Relaxed structures: Nb2WZn

In Nb2WZn, a fraction x of the Nb atoms was replaced by Ta. Every composition used one cell of 8 atoms with 4 of these sites, and the atoms and the lattice relaxed.

Nb2WZn (P4/mmm), relaxed in N12 (VASP):
{"group": "P4/mmm", "cell": {"a": 3.264, "c": 6.119}, "sites": [["Nb", "2g", 0, 0, 0.2476], ["W", "1c", 0.5, 0.5, 0], ["Zn", "1d", 0.5, 0.5, 0.5]]}

Nb2WZn (P4/mmm), relaxed in r2SCAN+SOC (our DFT code):
{"group": "P4/mmm", "cell": {"a": 3.284, "c": 6.108}, "sites": [["Nb", "2g", 0, 0, 0.2495], ["W", "1c", 0.5, 0.5, 0], ["Zn", "1d", 0.5, 0.5, 0.5]]}

TaNb3W2Zn2 (I4mm), relaxed in PBEsol (our DFT code):
{"group": "I4mm", "cell": {"a": 4.617, "c": 12.096}, "sites": [["Nb", "2a", 0, 0, 0.3744], ["Nb", "2a", 0, 0, 0.6249], ["Nb", "2a", 0, 0, 0.8757], ["Ta", "2a", 0, 0, 0.125], ["W", "4b", 0, 0.5, 0.0002], ["Zn", "4b", 0, 0.5, 0.2498]]}

TaNb3W2Zn2 (I4mm), relaxed in HSE06 (our DFT code):
{"group": "I4mm", "cell": {"a": 4.63, "c": 12.287}, "sites": [["Nb", "2a", 0, 0, 0.3765], ["Nb", "2a", 0, 0, 0.6228], ["Nb", "2a", 0, 0, 0.8777], ["Ta", "2a", 0, 0, 0.123], ["W", "4b", 0, 0.5, 0.0001], ["Zn", "4b", 0, 0.5, 0.2499]]}

TaNbWZn (I4/mmm), relaxed in PBEsol (our DFT code):
{"group": "I4/mmm", "cell": {"a": 4.618, "c": 12.085}, "sites": [["Nb", "4e", 0, 0, 0.3744], ["Ta", "4e", 0, 0, 0.1244], ["W", "4c", 0, 0.5, 0], ["Zn", "4d", 0, 0.5, 0.25]]}

TaNbWZn (I4/mmm), relaxed in N12 (VASP):
{"group": "I4/mmm", "cell": {"a": 4.621, "c": 12.173}, "sites": [["Nb", "4e", 0, 0, 0.3751], ["Ta", "4e", 0, 0, 0.1237], ["W", "4c", 0, 0.5, 0], ["Zn", "4d", 0, 0.5, 0.25]]}

TaNbWZn (I4/mmm), relaxed in r2SCAN+SOC (our DFT code):
{"group": "I4/mmm", "cell": {"a": 4.64, "c": 12.205}, "sites": [["Nb", "4e", 0, 0, 0.3744], ["Ta", "4e", 0, 0, 0.124], ["W", "4c", 0, 0.5, 0], ["Zn", "4d", 0, 0.5, 0.25]]}

TaNbWZn (I4/mmm), relaxed in HSE06 (our DFT code):
{"group": "I4/mmm", "cell": {"a": 4.633, "c": 12.271}, "sites": [["Nb", "4e", 0, 0, 0.3765], ["Ta", "4e", 0, 0, 0.1226], ["W", "4c", 0, 0.5, 0], ["Zn", "4d", 0, 0.5, 0.25]]}

Ta3NbW2Zn2 (I4mm), relaxed in PBEsol (our DFT code):
{"group": "I4mm", "cell": {"a": 4.617, "c": 12.088}, "sites": [["Nb", "2a", 0, 0, 0.8752], ["Ta", "2a", 0, 0, 0.1256], ["Ta", "2a", 0, 0, 0.375], ["Ta", "2a", 0, 0, 0.6242], ["W", "4b", 0, 0.5, 0.0002], ["Zn", "4b", 0, 0.5, 0.2498]]}

Ta3NbW2Zn2 (I4mm), relaxed in HSE06 (our DFT code):
{"group": "I4mm", "cell": {"a": 4.632, "c": 12.278}, "sites": [["Nb", "2a", 0, 0, 0.8771], ["Ta", "2a", 0, 0, 0.1237], ["Ta", "2a", 0, 0, 0.3767], ["Ta", "2a", 0, 0, 0.6223], ["W", "4b", 0, 0.5, 0.0001], ["Zn", "4b", 0, 0.5, 0.25]]}

Ta2WZn (P4/mmm), relaxed in r2SCAN (our DFT code):
{"group": "P4/mmm", "cell": {"a": 3.277, "c": 6.103}, "sites": [["Ta", "2g", 0, 0, 0.2489], ["W", "1c", 0.5, 0.5, 0], ["Zn", "1d", 0.5, 0.5, 0.5]]}

Ta2WZn (P4/mmm), relaxed in PBEsol (our DFT code):
{"group": "P4/mmm", "cell": {"a": 3.264, "c": 6.045}, "sites": [["Ta", "2g", 0, 0, 0.2496], ["W", "1c", 0.5, 0.5, 0], ["Zn", "1d", 0.5, 0.5, 0.5]]}

Ta2WZn (P4/mmm), relaxed in N12 (VASP):
{"group": "P4/mmm", "cell": {"a": 3.262, "c": 6.091}, "sites": [["Ta", "2g", 0, 0, 0.2483], ["W", "1c", 0.5, 0.5, 0], ["Zn", "1d", 0.5, 0.5, 0.5]]}

Ta2WZn (P4/mmm), relaxed in r2SCAN+SOC (our DFT code):
{"group": "P4/mmm", "cell": {"a": 3.275, "c": 6.112}, "sites": [["Ta", "2g", 0, 0, 0.2491], ["W", "1c", 0.5, 0.5, 0], ["Zn", "1d", 0.5, 0.5, 0.5]]}

Ta2WZn (P4/mmm), relaxed in HSE06 (our DFT code):
{"group": "P4/mmm", "cell": {"a": 3.276, "c": 6.139}, "sites": [["Ta", "2g", 0, 0, 0.2462], ["W", "1c", 0.5, 0.5, 0], ["Zn", "1d", 0.5, 0.5, 0.5]]}
